Relaxed structures: AlN

One point defect at a time was put into AlN: N vacancy; N interstitial; Al interstitial. The perfect cell has 48 atoms. Its lattice was held, and the atoms relaxed.

A neutral N vacancy in AlN (P63mc), 48-atom cell, spin-polarized, relaxed in PBEsol (VASP):
{"group": "R3", "cell": {"a": 10.786, "c": 14.951}, "sites": [["Al", "3a", 0, 0, 0.0064], ["Al", "3a", 0, 0, 0.3357], ["Al", "3a", 0, 0, 0.6687], ["Al", "9b", 0.0004, 0.3326, 0.834], ["Al", "9b", 0.0005, 0.8325, 0.5014], ["Al", "9b", 0.0006, 0.5, 0.0008], ["Al", "9b", 0.0006, 0.84, 0.8314], ["Al", "9b", 0.0019, 0.5012, 0.6686], ["Al", "9b", 0.1658, 0.6678, 0.8366], ["Al", "9b", 0.1679, 0.336, 0.6667], ["N", "3a", 0, 0, 0.2083], ["N", "3a", 0, 0, 0.5401], ["N", "9b", 0, 0.4991, 0.8738], ["N", "9b", 0.0003, 0.3334, 0.707], ["N", "9b", 0.0011, 0.8319, 0.7039], ["N", "9b", 0.0047, 0.5024, 0.5412], ["N", "9b", 0.166, 0.6672, 0.7103], ["N", "9b", 0.1665, 0.6671, 0.0405], ["N", "9b", 0.1689, 0.8307, 0.5393]]}

A neutral N interstitial in AlN (P63mc), 48-atom cell, spin-polarized, relaxed in PBEsol (VASP):
49
Lattice="3.1136 5.393 -4.9836 3.1136 -5.393 -4.9836 -6.2273 0 -4.9836" pbc="T T T"
Al -1.537 0.905 -12.475
Al -0.135 -1.957 -12.324
N -1.55 0.902 -10.576
N 1.552 0.966 -10.579
N -0.086 -1.85 -10.456
Al 1.569 -0.91 -10.192
Al -1.595 -0.889 -9.965
Al -0.008 1.807 -9.972
Al -0.017 -3.628 -9.931
N -1.59 4.976 -8.441
N 1.581 -0.899 -8.18
N -3.156 -3.515 -8.109
N -1.57 -0.875 -8.069
N 0.031 1.737 -8.085
N -3.136 1.758 -8.128
N 3.127 1.784 -8.094
N 0.042 -3.547 -8.044
N 4.712 -0.91 -8.036
Al -1.571 -4.258 -7.462
Al -3.126 -1.756 -7.515
Al 3.093 -1.799 -7.542
Al 0.033 -1.741 -7.536
Al 1.589 0.844 -7.532
Al -1.564 0.915 -7.488
Al 0.163 3.429 -7.344
N -1.535 4.144 -7.348
N -4.673 0.957 -5.684
N 1.563 -4.516 -5.57
N -3.117 -1.8 -5.618
N -0.003 -1.783 -5.607
N 3.093 -1.787 -5.622
N -1.571 0.9 -5.582
N 1.561 0.879 -5.616
N 3.117 3.579 -5.64
N 0.112 3.531 -5.471
Al -4.679 -0.857 -5.238
Al 0.011 -3.586 -5.01
Al 3.116 -3.579 -5.031
Al -1.573 -0.906 -5.014
Al 1.551 -0.904 -5.022
Al 0.006 1.749 -4.971
Al 3.112 1.793 -5.036
Al 1.616 4.485 -4.945
N -1.58 -0.922 -3.102
N 1.533 -0.892 -3.109
N -0.026 1.773 -3.09
Al 1.534 0.903 -2.564
Al -0.006 -1.817 -2.55
Al -1.569 0.877 -2.484

A neutral Al interstitial in AlN (P63mc), 48-atom cell, spin-polarized, relaxed in PBEsol (VASP):
49
Lattice="3.1136 5.393 -4.9836 3.1136 -5.393 -4.9836 -6.2273 0 -4.9836" pbc="T T T"
Al 1.53 0.847 -12.389
N 1.575 -1.033 -12.163
Al -0.218 -1.757 -12.089
N -1.552 0.877 -10.653
N 1.512 0.988 -10.475
N -0.112 -1.844 -10.278
Al 1.551 -0.885 -10.073
Al -0.052 1.894 -10.073
Al -0.04 -3.653 -9.877
Al 4.8 -0.861 -9.867
Al -1.625 -0.841 -9.941
Al -1.55 3.183 -8.588
N -3.08 -3.627 -8.145
N -1.557 -0.809 -8.087
N 1.524 -0.849 -8.085
N 3.125 1.81 -8.142
N -3.041 1.959 -8.084
N -0.034 -3.635 -7.993
N 4.679 -0.87 -7.996
N -0.055 1.958 -8.006
Al -3.071 -1.808 -7.649
Al 1.561 -4.488 -7.473
Al -0.016 -1.779 -7.536
Al 3.072 -1.758 -7.529
Al 1.554 0.944 -7.535
Al 4.675 0.937 -7.54
Al -1.559 0.89 -7.397
Al 0.279 3.665 -7.108
N 2.96 3.616 -5.876
N -3.014 -1.764 -5.828
N -4.638 0.966 -5.726
N 1.56 -4.498 -5.582
N 0.001 -1.759 -5.603
N 3.1 -1.79 -5.596
N 1.577 0.938 -5.599
Al -4.701 -0.898 -5.486
N -1.556 0.95 -5.544
N 0.125 3.608 -5.289
Al 3.162 1.889 -5.153
Al 3.143 -3.611 -5.059
Al -1.59 -0.881 -5.064
Al 1.561 -0.865 -5.069
Al -0.004 -3.573 -5.045
Al 0.023 1.797 -4.94
N -1.593 -0.846 -3.18
N 1.583 -0.841 -3.149
N -0.016 1.81 -3.068
Al -0.024 -1.765 -2.718
Al 1.592 0.986 -2.606
